Relaxed structures: Fe2AlGe

The Al and Ge atoms of Fe2AlGe were arranged in different patterns on the sites that they share. All patterns used one cell of 16 atoms with 8 of these sites, and the atoms and the lattice relaxed.

Fe2AlGe (P4/mmm), P4/mmm order with 67% unlike pairs, spin-polarized, relaxed in PBEsol (VASP):
{"group": "P4/mmm", "cell": {"a": 3.992, "c": 2.85}, "sites": [["Al", "1a", 0, 0, 0], ["Fe", "2e", 0, 0.5, 0.5], ["Ge", "1c", 0.5, 0.5, 0]]}

Fe2AlGe (Pmmm), P4/mmm order with 33% unlike pairs, spin-polarized, relaxed in PBEsol (VASP):
{"group": "Pmmm", "cell": {"a": 2.847, "b": 2.848, "c": 5.638}, "sites": [["Al", "1a", 0, 0, 0], ["Fe", "2t", 0.5, 0.5, 0.2601], ["Ge", "1c", 0, 0, 0.5]]}
